Relaxed structures: Na3VO4

One point defect at a time was put into Na3VO4: O vacancy; V vacancy. The perfect cell has 32 atoms. Its lattice was held, and the atoms relaxed.

A neutral O vacancy in Na3VO4 (I-42m), 32-atom cell, relaxed in PBEsol:
31
Lattice="4.9932 -4.9932 0 -4.9932 -4.9932 0 0 -4.9932 -9.4959" pbc="T T T"
Na 2.462 -12.449 -9.482
V 4.975 -9.968 -9.474
Na 2.508 -7.501 -9.487
O -0.994 -10.979 -8.523
O 0.992 -8.992 -8.523
O -4.045 -8.949 -8.483
O -1.037 -5.942 -8.483
Na -2.502 -9.968 -7.16
Na -0.019 -7.485 -7.16
Na -0.048 -12.442 -7.077
Na 2.456 -9.938 -7.077
O 1.487 -6.481 -5.809
O -1.479 -8.507 -5.75
O -3.464 -6.522 -5.749
Na 0.02 -10.006 -4.801
V -2.469 -7.517 -4.76
V 2.371 -7.365 -4.653
Na 0.059 -5.052 -4.651
O 1.526 -8.573 -3.801
O -1.472 -6.524 -3.772
O 3.58 -6.519 -3.801
O 1.531 -3.521 -3.772
Na 0.032 -7.525 -2.389
Na -2.482 -5.028 -2.363
Na 2.531 -5.025 -2.389
Na 0.035 -2.512 -2.363
O -0.994 -8.992 -0.999
O 0.974 -5.967 -1.023
O -1.02 -3.973 -0.972
O -4 -5.986 -0.933
V -0.011 -4.982 -0.015

A neutral V vacancy in Na3VO4 (I-42m), 32-atom cell, spin-polarized, relaxed in PBEsol:
31
Lattice="4.9932 -4.9932 0 -4.9932 -4.9932 0 0 -4.9932 -9.4959" pbc="T T T"
O 0.742 -13.675 -9.353
Na 2.439 -7.636 -9.165
O 0.574 -6.361 -9.181
O -0.748 -6.242 -8.721
O -1.155 -10.924 -8.639
O 1.017 -9.222 -8.394
Na -3.068 -10.09 -7.679
Na -0.038 -12.451 -7.375
Na 2.793 -10.094 -7.26
Na 0.024 -7.644 -7.089
O 3.514 -8.431 -5.795
O -3.436 -6.53 -5.842
O -1.56 -8.54 -5.662
O 1.516 -6.454 -5.737
Na -0.007 -10.07 -4.939
V 2.508 -7.472 -4.773
V -2.505 -7.468 -4.737
Na 0.027 -4.925 -4.677
O 1.497 -8.497 -3.816
O -3.541 -8.345 -3.66
O -1.494 -6.469 -3.747
O 3.498 -6.516 -3.717
Na 2.437 -4.972 -2.467
Na -2.366 -4.85 -2.393
Na 0.015 -7.598 -2.219
Na 0.045 -2.281 -2.135
O 0.953 -5.9 -1.087
O -0.952 -3.874 -0.962
Na 2.525 -7.34 -0.214
O -0.627 -8.664 -0.135
V -0.035 -4.982 -0.019
